Magnetic moments of Ca4VNbO8 (Cmmm)

The starting structure is that of Sr4FeTaO8 (Cmmm), with Fe replaced by V, Sr replaced by Ca, and Ta replaced by Nb.

Method
VASP relaxed the atoms and the lattice in PBE+U, with PBE PAW potentials (O, Ca_pv, V_pv, Nb_pv), a 520 eV cutoff, Gaussian smearing of 0.05 eV, U = 3.25 eV on V d and 4×3×3 k-points along the computed cell's own vectors. r2SCAN was run once at that geometry, with no U, from the same starting spins. The spins are collinear and spin–orbit coupling is left out, so no moment has an orbital part. An atom's moment is the part within a sphere round it, so the atoms' moments needn't add up to the cell's. In a test, such moments on V to Ni lay typically 0.2 to 0.4 μB from measured ordered moments. In a test, a search of spin orders like the one below ended with antiparallel spins for three in four known antiferromagnets, and with parallel ones for seven in eight ferromagnets.

Computing times, on virtual CPUs of a shared Intel Xeon server
Method | k-points | Work | Runs | Total CPU time
PBE+U (VASP) | 4×3×3 | 1 cell of 28 atoms, relaxed | 8 | 4.8 h
r2SCAN (VASP) | 4×3×3 | 1 cell of 28 atoms, fixed geometry | 1 | 83 min
A total includes any relaxation, mostly from another method's geometry, and further runs for band edges, spin states, other properties or references, whose cells and meshes can differ.

A machine-learned potential finds that the relaxed structure, once disturbed, distorts and gains about 54 meV per atom or more. The PBE+U formation energy is against the pure elements, each relaxed by the same method but with no U on V. It includes the fitted corrections of Wang et al. (2021) that the Materials Project uses: −0.687 eV for each O and −1.700 eV for each V. In a test on known compounds, such values lay typically 0.05 eV per atom from measured enthalpies, and over 0.18 in one case of ten. It doesn't show whether the crystal is stable against other compounds.

Structure
The crystal is orthorhombic (Cmmm). Its 28-atom cell in JSON:
{"lattice_angstrom": [[-2.8051, 5.9925, 0.0], [-5.6101, 0.0, -5.5625], [-5.6101, 0.0, 5.5625]], "species": ["O", "O", "O", "O", "O", "O", "O", "O", "O", "O", "O", "O", "O", "O", "O", "O", "Ca", "Ca", "Ca", "Ca", "Ca", "Ca", "Ca", "Ca", "V", "V", "Nb", "Nb"], "fractional": [[0.0, 0.2506, 0.9994], [0.0, 0.7494, 0.0006], [0.0, 0.5006, 0.2494], [0.0, 0.4994, 0.7506], [0.3369, 0.9158, 0.9158], [0.3399, 0.415, 0.915], [0.6601, 0.585, 0.085], [0.6631, 0.5842, 0.5842], [0.0, 0.7506, 0.4994], [0.0, 0.2494, 0.5006], [0.0, 0.0006, 0.7494], [0.0, 0.9994, 0.2506], [0.3369, 0.4158, 0.4158], [0.3399, 0.915, 0.415], [0.6601, 0.085, 0.585], [0.6631, 0.0842, 0.0842], [0.7018, 0.8245, 0.8245], [0.712, 0.322, 0.822], [0.288, 0.678, 0.178], [0.2982, 0.6755, 0.6755], [0.7018, 0.3245, 0.3245], [0.712, 0.822, 0.322], [0.288, 0.178, 0.678], [0.2982, 0.1755, 0.1755], [0.0, 0.0, 0.0], [0.0, 0.5, 0.5], [0.0, 0.5, 0.0], [0.0, 0.0, 0.5]]}

Spin moments in μB, in the same order of atoms:
PBE+U: −0.01 −0.01 0.01 0.01 −0.01 0.00 0.00 0.01 0.01 0.01 −0.01 −0.01 0.01 0.00 0.00 −0.01 0.00 0.00 0.00 0.00 0.00 0.00 0.00 0.00 1.76 −1.76 0.00 0.00
r2SCAN: −0.01 −0.01 0.01 0.01 0.00 0.00 0.00 0.00 0.01 0.01 −0.01 −0.01 0.00 0.00 0.00 0.00 0.00 0.00 0.00 0.00 0.00 0.00 0.00 0.00 1.64 −1.64 0.00 0.00

Results
Property | Method and value
Net spin moment of the 28-atom cell | PBE+U gives 0.00 μB, r2SCAN gives 0.00 μB
Formation energy | PBE+U gives −3.139 eV/atom
Volume | PBE+U gives 13.36 Å³ per atom

In PBE+U the state given has antiparallel spins that cancel, and a gap at the computed k-points. Its spins started with sizes of 3 μB on V. The cell was doubled to hold this order. The crystal was first relaxed from a start with parallel spins, and two other patterns of signs were then tried at that geometry. The lower lay 35 meV per atom of V below the first state, so it was relaxed in its turn and is the one given. The first had parallel spins, with a net moment of 4.00 μB for this cell. An order that wasn't tried may lie lower. The relaxation kept the symmetry of the atoms and their starting spins. Any distortions of under 0.02 Å were then averaged out.